Relaxed structures: Be2Zn3Se5

In Be2Zn3Se5, every Se atom was replaced by S or Te. Each began in the structure of Be2Zn3Se5, and the atoms and the lattice relaxed within its symmetry.

Be2Zn3Se5 (R3m), relaxed in r2SCAN (VASP):
{"group": "R3m", "cell": {"a": 3.867, "c": 47.593}, "sites": [["Be", "3a", 0, 0, 0.403], ["Be", "3a", 0, 0, 0.7975], ["Se", "3a", 0, 0, 0.0554], ["Se", "3a", 0, 0, 0.2477], ["Se", "3a", 0, 0, 0.4499], ["Se", "3a", 0, 0, 0.6514], ["Se", "3a", 0, 0, 0.8442], ["Zn", "3a", 0, 0, 0.004], ["Zn", "3a", 0, 0, 0.1966], ["Zn", "3a", 0, 0, 0.6003]]}

Be2Zn3Se5 (R3m), relaxed in PBEsol (VASP):
{"group": "R3m", "cell": {"a": 3.847, "c": 47.346}, "sites": [["Be", "3a", 0, 0, 0.4029], ["Be", "3a", 0, 0, 0.7973], ["Se", "3a", 0, 0, 0.0555], ["Se", "3a", 0, 0, 0.2477], ["Se", "3a", 0, 0, 0.4499], ["Se", "3a", 0, 0, 0.6515], ["Se", "3a", 0, 0, 0.8441], ["Zn", "3a", 0, 0, 0.0041], ["Zn", "3a", 0, 0, 0.1966], ["Zn", "3a", 0, 0, 0.6003]]}

Be2Zn3Se5 (R3m), relaxed in r2SCAN+D4 (VASP):
{"group": "R3m", "cell": {"a": 3.852, "c": 47.435}, "sites": [["Be", "3a", 0, 0, 0.2025], ["Be", "3a", 0, 0, 0.5971], ["Se", "3a", 0, 0, 0.1558], ["Se", "3a", 0, 0, 0.3486], ["Se", "3a", 0, 0, 0.5502], ["Se", "3a", 0, 0, 0.7522], ["Se", "3a", 0, 0, 0.9447], ["Zn", "3a", 0, 0, 0.3996], ["Zn", "3a", 0, 0, 0.8033], ["Zn", "3a", 0, 0, 0.996]]}

Be2Zn3S5 (R3m), relaxed in PBEsol (VASP):
{"group": "R3m", "cell": {"a": 3.645, "c": 44.896}, "sites": [["Be", "3a", 0, 0, 0.4033], ["Be", "3a", 0, 0, 0.7972], ["S", "3a", 0, 0, 0.0559], ["S", "3a", 0, 0, 0.2475], ["S", "3a", 0, 0, 0.4499], ["S", "3a", 0, 0, 0.6515], ["S", "3a", 0, 0, 0.8436], ["Zn", "3a", 0, 0, 0.0045], ["Zn", "3a", 0, 0, 0.1963], ["Zn", "3a", 0, 0, 0.6003]]}

Be2Zn3S5 (R3m), relaxed in r2SCAN+D4 (VASP):
{"group": "R3m", "cell": {"a": 3.652, "c": 44.997}, "sites": [["Be", "3a", 0, 0, 0.4033], ["Be", "3a", 0, 0, 0.7974], ["S", "3a", 0, 0, 0.0557], ["S", "3a", 0, 0, 0.2475], ["S", "3a", 0, 0, 0.4498], ["S", "3a", 0, 0, 0.6515], ["S", "3a", 0, 0, 0.8437], ["Zn", "3a", 0, 0, 0.0043], ["Zn", "3a", 0, 0, 0.1964], ["Zn", "3a", 0, 0, 0.6004]]}

Be2Zn3Te5 (R3m), relaxed in r2SCAN (VASP):
{"group": "R3m", "cell": {"a": 4.198, "c": 51.554}, "sites": [["Be", "3a", 0, 0, 0.2021], ["Be", "3a", 0, 0, 0.5977], ["Te", "3a", 0, 0, 0.1547], ["Te", "3a", 0, 0, 0.3488], ["Te", "3a", 0, 0, 0.5501], ["Te", "3a", 0, 0, 0.7517], ["Te", "3a", 0, 0, 0.9456], ["Zn", "3a", 0, 0, 0.3998], ["Zn", "3a", 0, 0, 0.8027], ["Zn", "3a", 0, 0, 0.9968]]}

Be2Zn3Te5 (R3m), relaxed in PBEsol (VASP):
{"group": "R3m", "cell": {"a": 4.165, "c": 51.169}, "sites": [["Be", "3a", 0, 0, 0.4023], ["Be", "3a", 0, 0, 0.7977], ["Te", "3a", 0, 0, 0.0546], ["Te", "3a", 0, 0, 0.2482], ["Te", "3a", 0, 0, 0.4499], ["Te", "3a", 0, 0, 0.6513], ["Te", "3a", 0, 0, 0.8451], ["Zn", "3a", 0, 0, 0.0034], ["Zn", "3a", 0, 0, 0.1972], ["Zn", "3a", 0, 0, 0.6002]]}

Be2Zn3Te5 (R3m), relaxed in r2SCAN+D4 (VASP):
{"group": "R3m", "cell": {"a": 4.178, "c": 51.346}, "sites": [["Be", "3a", 0, 0, 0.2022], ["Be", "3a", 0, 0, 0.5977], ["Te", "3a", 0, 0, 0.1548], ["Te", "3a", 0, 0, 0.3488], ["Te", "3a", 0, 0, 0.5501], ["Te", "3a", 0, 0, 0.7518], ["Te", "3a", 0, 0, 0.9455], ["Zn", "3a", 0, 0, 0.3998], ["Zn", "3a", 0, 0, 0.8028], ["Zn", "3a", 0, 0, 0.9966]]}

Be2Zn3S5 (R3m), held on the lattice of Be2Zn3Se5, relaxed in r2SCAN (VASP):
{"group": "R3m", "cell": {"a": 3.867, "c": 47.59}, "sites": [["Be", "3a", 0, 0, 0.2019], ["Be", "3a", 0, 0, 0.5963], ["S", "3a", 0, 0, 0.1559], ["S", "3a", 0, 0, 0.3486], ["S", "3a", 0, 0, 0.5502], ["S", "3a", 0, 0, 0.7523], ["S", "3a", 0, 0, 0.9447], ["Zn", "3a", 0, 0, 0.4], ["Zn", "3a", 0, 0, 0.8038], ["Zn", "3a", 0, 0, 0.9963]]}

Be2Zn3S5 (R3m), held on the lattice of Be2Zn3Se5, relaxed in PBEsol (VASP):
{"group": "R3m", "cell": {"a": 3.847, "c": 47.346}, "sites": [["Be", "3a", 0, 0, 0.4036], ["Be", "3a", 0, 0, 0.7981], ["S", "3a", 0, 0, 0.0554], ["S", "3a", 0, 0, 0.2477], ["S", "3a", 0, 0, 0.4499], ["S", "3a", 0, 0, 0.6514], ["S", "3a", 0, 0, 0.8441], ["Zn", "3a", 0, 0, 0.0037], ["Zn", "3a", 0, 0, 0.1962], ["Zn", "3a", 0, 0, 0.5999]]}

Be2Zn3S5 (R3m), held on the lattice of Be2Zn3Se5, relaxed in r2SCAN+D4 (VASP):
{"group": "R3m", "cell": {"a": 3.852, "c": 47.434}, "sites": [["Be", "3a", 0, 0, 0.2019], ["Be", "3a", 0, 0, 0.5963], ["S", "3a", 0, 0, 0.1559], ["S", "3a", 0, 0, 0.3486], ["S", "3a", 0, 0, 0.5502], ["S", "3a", 0, 0, 0.7524], ["S", "3a", 0, 0, 0.9446], ["Zn", "3a", 0, 0, 0.4001], ["Zn", "3a", 0, 0, 0.8038], ["Zn", "3a", 0, 0, 0.9963]]}
